Cubic TiMnNiAl from first principles

This crystal was modelled from TiFeNiAl (F-43m) by replacing Fe by Mn.

Our DFT code relaxed the cell in r2SCAN, with our DFT code's soft PAW datasets, plane waves to 500 eV, Gaussian smearing of 0.1 eV. That geometry also served for PBEsol+SOC (VASP). A copy was also relaxed with PBEsol (our DFT code).

Computing times, on virtual CPUs of a shared Intel Xeon server
Method | k-points | One run
r2SCAN (our DFT code) | 10×10×10 | 36 s on 1 CPU
PBEsol (our DFT code) | 10×10×10 | 26 s on 1 CPU
PBEsol+SOC (VASP) | 10×10×10 | not given
r2SCAN+rVV10 (VASP) | 10×10×10 | not given
OFR2 (VASP) | 10×10×10 | not given
HSE06 (VASP) | 8×8×8 | not given
HSE03 (VASP) | 6×6×6 | not given
RPA@PBEsol (VASP) | n/a | not given
PBEsol+DMFT (w2dynamics) | 18×18×18 | not given
One run is the wall time to compute the 4-atom cell from scratch, at fixed geometry with those k-points, plus any analysis of its bands, orbitals and charges, which differs between methods. HSE06 (VASP) takes its exact exchange from every second k-point along each axis. The RPA's time for a cell covers about twenty starts of its program, on the primitive cell and several k-meshes, which count as one run. DMFT's k-points and times are for primitive cells, which can have fewer atoms, and one run covers its bands and all the iterations of its loop.

The properties listed below are for a state with no moment on Mn or Ni. The formation energy's elemental references include antiferromagnetic fcc Mn. The density of states is a broadened average over interpolated bands, and can be 20% or more from the value at the Fermi level itself.

{"space_group": "F-43m (No. 216)", "abc_angstrom": [5.836, 5.836, 5.836], "angles": [90, 90, 90], "sites": [["Al", "4b", 0, 0, 0.5], ["Ti", "4a", 0, 0, 0], ["Mn", "4c", 0.25, 0.25, 0.25], ["Ni", "4d", 0.25, 0.25, 0.75]]}

At 0 K, r2SCAN finds no imaginary vibration at the zone centre. The RPA's numerical error is about 5 meV per atom in a crystal with a clear gap and 15 in one without (40 in a magnetic metal), or at times three times that, so it doesn't resolve smaller differences. Its formation energies count from magnetic elements whose own energies can be 0.1 to 0.2 eV per atom off. In RPA@PBEsol (VASP), at the r2SCAN geometry and so with some strain energy, this crystal's formation energy from the elements is −0.422 eV/atom.

Property | Method and value
Formation energy (eV/atom) | r2SCAN gives −0.402, PBEsol gives −0.450
Volume per atom (Å³) | r2SCAN gives 12.43, PBEsol gives 12.25
Bulk modulus (GPa) | PBEsol gives 188
Density of states at E_F (states/eV per atom) | r2SCAN gives 0.10, PBEsol gives 0.44, PBEsol+SOC gives 0.47
Shear modulus (GPa) | PBEsol gives 103
Debye temperature from elasticity (K) | PBEsol gives 578

It has no band gap in r2SCAN, and the states at the Fermi level are mainly Mn d and Ti d. The hybrid HSE06 in our DFT code has no result, as its electronic state failed the program's own checks. The hybrid HSE03 in our DFT code has no result, as its electronic state failed the program's own checks. Dynamical mean-field theory (PBEsol+DMFT in w2dynamics; U = 6 eV and J = 0.76 eV on Mn d; U = 8.5 eV and J = 0.93 eV on Ni d; U = 3.7 eV and J = 0.57 eV on Ti d) describes the paramagnet at 600 K. Such results depend on U and J. The paramagnet is a Fermi liquid. It has a mass enhancement of 1.4 and no large unscreened d moment.